Relaxed structures: YInN2

Biaxial strain was applied to YInN2 in the (010) plane. Positive strain is tensile. The atoms and the rest of the lattice relaxed, so that the only stress is the imposed one.

YInN2 (P21/m), relaxed in r2SCAN (VASP):
{"group": "P2_1/m", "cell": {"a": 6.707, "b": 4.827, "c": 7.555, "beta": 116.16}, "sites": [["In", "2e", 0.3109, 0.25, 0.8783], ["In", "2e", 0.4398, 0.75, 0.628], ["N", "2e", 0.0607, 0.75, 0.3723], ["N", "2e", 0.1853, 0.25, 0.1247], ["N", "2e", 0.3263, 0.75, 0.8745], ["N", "2e", 0.4359, 0.25, 0.6219], ["Y", "2e", 0.0651, 0.25, 0.3781], ["Y", "2e", 0.1994, 0.75, 0.1277]]}

YInN2 (P21/m), -1.5% biaxial strain in the (010) plane, relaxed in r2SCAN (VASP):
{"group": "P2_1/m", "cell": {"a": 6.607, "b": 4.882, "c": 7.442, "beta": 116.16}, "sites": [["In", "2e", 0.3109, 0.25, 0.8775], ["In", "2e", 0.4398, 0.75, 0.6271], ["N", "2e", 0.0614, 0.75, 0.3724], ["N", "2e", 0.1864, 0.25, 0.1244], ["N", "2e", 0.326, 0.75, 0.8741], ["N", "2e", 0.4353, 0.25, 0.622], ["Y", "2e", 0.0637, 0.25, 0.3772], ["Y", "2e", 0.1992, 0.75, 0.1272]]}

YInN2 (P21/m), -1.5% biaxial strain in the (010) plane, relaxed in PBEsol (VASP):
{"group": "P2_1/m", "cell": {"a": 6.562, "b": 4.85, "c": 7.405, "beta": 116.08}, "sites": [["In", "2e", 0.3094, 0.25, 0.8772], ["In", "2e", 0.4399, 0.75, 0.6267], ["N", "2e", 0.0616, 0.75, 0.3724], ["N", "2e", 0.1837, 0.25, 0.1245], ["N", "2e", 0.3262, 0.75, 0.8743], ["N", "2e", 0.4349, 0.25, 0.6218], ["Y", "2e", 0.0635, 0.25, 0.377], ["Y", "2e", 0.1998, 0.75, 0.127]]}

YInN2 (P21/m), +1.5% biaxial strain in the (010) plane, relaxed in r2SCAN (VASP):
{"group": "P2_1/m", "cell": {"a": 6.808, "b": 4.775, "c": 7.668, "beta": 116.16}, "sites": [["In", "2e", 0.3108, 0.25, 0.8792], ["In", "2e", 0.4399, 0.75, 0.6289], ["N", "2e", 0.0597, 0.75, 0.3721], ["N", "2e", 0.1841, 0.25, 0.1251], ["N", "2e", 0.3269, 0.75, 0.8751], ["N", "2e", 0.4367, 0.25, 0.6218], ["Y", "2e", 0.0668, 0.25, 0.3792], ["Y", "2e", 0.1996, 0.75, 0.128]]}

YInN2 (P21/m), +1.5% biaxial strain in the (010) plane, relaxed in PBEsol (VASP):
{"group": "P2_1/m", "cell": {"a": 6.761, "b": 4.748, "c": 7.631, "beta": 116.08}, "sites": [["In", "2e", 0.3091, 0.25, 0.8788], ["In", "2e", 0.4397, 0.75, 0.6284], ["N", "2e", 0.0596, 0.75, 0.3721], ["N", "2e", 0.1805, 0.25, 0.1252], ["N", "2e", 0.3274, 0.75, 0.8754], ["N", "2e", 0.4366, 0.25, 0.6215], ["Y", "2e", 0.0671, 0.25, 0.3792], ["Y", "2e", 0.1999, 0.75, 0.1276]]}

YInN2 (P21/m), +3% biaxial strain in the (010) plane, relaxed in r2SCAN (VASP):
{"group": "P2_1/m", "cell": {"a": 6.909, "b": 4.728, "c": 7.782, "beta": 116.16}, "sites": [["In", "2e", 0.3105, 0.25, 0.8799], ["In", "2e", 0.4405, 0.75, 0.6302], ["N", "2e", 0.0575, 0.75, 0.3713], ["N", "2e", 0.1827, 0.25, 0.1257], ["N", "2e", 0.3282, 0.75, 0.876], ["N", "2e", 0.4379, 0.25, 0.6212], ["Y", "2e", 0.069, 0.25, 0.3807], ["Y", "2e", 0.1995, 0.75, 0.1282]]}

YInN2 (P21/m), +3% biaxial strain in the (010) plane, relaxed in PBEsol (VASP):
{"group": "P2_1/m", "cell": {"a": 6.861, "b": 4.703, "c": 7.744, "beta": 116.08}, "sites": [["In", "2e", 0.3085, 0.25, 0.8795], ["In", "2e", 0.4404, 0.75, 0.6297], ["N", "2e", 0.0566, 0.75, 0.3711], ["N", "2e", 0.1785, 0.25, 0.1258], ["N", "2e", 0.3291, 0.75, 0.8765], ["N", "2e", 0.4383, 0.25, 0.6204], ["Y", "2e", 0.0699, 0.25, 0.381], ["Y", "2e", 0.1995, 0.75, 0.1275]]}

YInN2 (P21/m), +3% biaxial strain in the (010) plane, other dimensions held, relaxed in r2SCAN (VASP):
{"group": "P2_1/m", "cell": {"a": 6.909, "b": 4.827, "c": 7.782, "beta": 116.16}, "sites": [["In", "2e", 0.3112, 0.25, 0.8808], ["In", "2e", 0.4413, 0.75, 0.6308], ["N", "2e", 0.0577, 0.75, 0.3715], ["N", "2e", 0.1838, 0.25, 0.1257], ["N", "2e", 0.3279, 0.75, 0.8761], ["N", "2e", 0.438, 0.25, 0.6211], ["Y", "2e", 0.0688, 0.25, 0.3811], ["Y", "2e", 0.1994, 0.75, 0.1291]]}

YInN2 (P21/m), +3% biaxial strain in the (010) plane, other dimensions held, relaxed in PBEsol (VASP):
{"group": "P2_1/m", "cell": {"a": 6.861, "b": 4.797, "c": 7.744, "beta": 116.08}, "sites": [["In", "2e", 0.3095, 0.25, 0.8803], ["In", "2e", 0.441, 0.75, 0.6302], ["N", "2e", 0.0574, 0.75, 0.3714], ["N", "2e", 0.1799, 0.25, 0.1258], ["N", "2e", 0.3286, 0.75, 0.8765], ["N", "2e", 0.4381, 0.25, 0.6206], ["Y", "2e", 0.0695, 0.25, 0.3812], ["Y", "2e", 0.1993, 0.75, 0.1284]]}
